Relaxed structures: CuAuBrI

Hydrostatic pressure was applied to CuAuBrI. The atoms and the lattice relaxed at each pressure.

CuAuBrI (Pmm2), at 1.5 GPa, relaxed in PBEsol (VASP):
{"group": "Pmm2", "cell": {"a": 4.159, "b": 4.211, "c": 6.008}, "sites": [["Au", "1d", 0.5, 0.5, 0.1211], ["Br", "1b", 0, 0.5, 0.8424], ["Cu", "1a", 0, 0, 0.6386], ["I", "1c", 0.5, 0, 0.3979]]}

CuAuBrI (Pmm2), at 3 GPa, relaxed in PBEsol (VASP):
{"group": "Pmm2", "cell": {"a": 4.114, "b": 4.164, "c": 5.988}, "sites": [["Au", "1d", 0.5, 0.5, 0.1194], ["Br", "1b", 0, 0.5, 0.8425], ["Cu", "1a", 0, 0, 0.6396], ["I", "1c", 0.5, 0, 0.3985]]}

CuAuBrI (Pmm2), at 4.5 GPa, relaxed in PBEsol (VASP):
{"group": "Pmm2", "cell": {"a": 4.067, "b": 4.117, "c": 5.987}, "sites": [["Au", "1d", 0.5, 0.5, 0.1182], ["Br", "1b", 0, 0.5, 0.8425], ["Cu", "1a", 0, 0, 0.6404], ["I", "1c", 0.5, 0, 0.399]]}

CuAuBrI (Pmm2), at 6 GPa, relaxed in PBEsol (VASP) (doubtful):
{"group": "Pmm2", "cell": {"a": 4.015, "b": 4.058, "c": 6.023}, "sites": [["Au", "1d", 0.5, 0.5, 0.1169], ["Br", "1b", 0, 0.5, 0.8429], ["Cu", "1a", 0, 0, 0.6408], ["I", "1c", 0.5, 0, 0.3995]]}
